CrCo2Ir2ZnGa2 (P4mm)

CrCo2Ir2ZnGa2 was built from FeIr4ZnGa2 (P4/mmm) by making a 1 + 1 superlattice of Ir and Co (001) planes, then replacing Fe by Cr.

How was it computed?
Structure relaxed by r2SCAN in our DFT code. Relaxed separately: the hybrid HSE06 (our DFT code) and PBEsol (our DFT code).

Computing times, on virtual CPUs of a shared AMD EPYC server
Method | k-points | One run
r2SCAN (our DFT code) | 9×9×6 | 3.7 min on 1 CPU
r2SCAN (VASP) | 9×9×6 | not given
PBEsol (our DFT code) | 9×9×6 | 2.1 min on 1 CPU
r2SCAN (our DFT code, second run) | 9×9×6 | 2.2 min on 1 CPU
HSE06 (our DFT code) | 7×7×5 | 2.1 min on 8 CPUs
HISS (our DFT code) | 7×7×5 | 3.4 min on 8 CPUs
PBEsol+DMFT (w2dynamics) | 10×10×8 | not given
One run is the wall time to compute the 8-atom cell from scratch, at fixed geometry with those k-points, plus any analysis of its bands, orbitals and charges, which differs between methods. DMFT's k-points and times are for primitive cells, which can have fewer atoms, and one run covers its bands and all the iterations of its loop.

r2SCAN tends to overstate a metal's moments. HSE06 tends to make a metal's bands too wide and its moments too large, so a GGA is often nearer to measurement. The density of states is a broadened average over interpolated bands, and can be 20% or more from the value at the Fermi level itself. Bulk CrCo2Ir2ZnGa2 was computed with parallel spins. At its relaxed geometry under PBEsol, one antiparallel start ends within 15 meV per magnetic atom, so the true order is left open.

What does the calculation predict?
Property | r2SCAN | HSE06 | PBEsol
Formation energy (eV/atom) | −0.235 | n/a | −0.224
Spin moment per atom (μB) | 0.42 | 0.69 | 0.34
Volume per atom (Å³) | 12.63 | n/a | 12.42
Density of states at E_F (states/eV per atom) | 0.41 | 0.50 | 0.64

It has no band gap in r2SCAN, and the states at the Fermi level are mainly Co d, Cr d and Ir d. It has none in HSE06 or HISS either. The hybrid HISS in our DFT code disagrees on the spin moment per atom, giving 0.98 μB. Dynamical mean-field theory (PBEsol+DMFT in w2dynamics; U = 7.3 eV and J = 0.88 eV on Co d; U = 4.5 eV and J = 0.7 eV on Cr d) describes the paramagnet at 600 K. Such results depend on U and J. The paramagnet is a metal whose carriers scatter strongly off the large moments of Cr, so no mass enhancement is given. It has unscreened d moments of up to 2.6 μB.

What is known of its stability?
At 0 K, the machine-learned potential MACE-MPA-0 finds no imaginary vibration in a supercell of 64 atoms.

Where are the atoms?
Tetragonal, P4mm (No. 99), with a = 4.168 Å, c = 5.814 Å
Cr 1a (0, 0, 0.015)
Zn 1b (1/2, 1/2, 0.483)
Ga 1a (0, 0, 0.478), 1b (1/2, 1/2, 0.019)
Co 2c (0, 1/2, 0.249)
Ir 2c (0, 1/2, 0.754)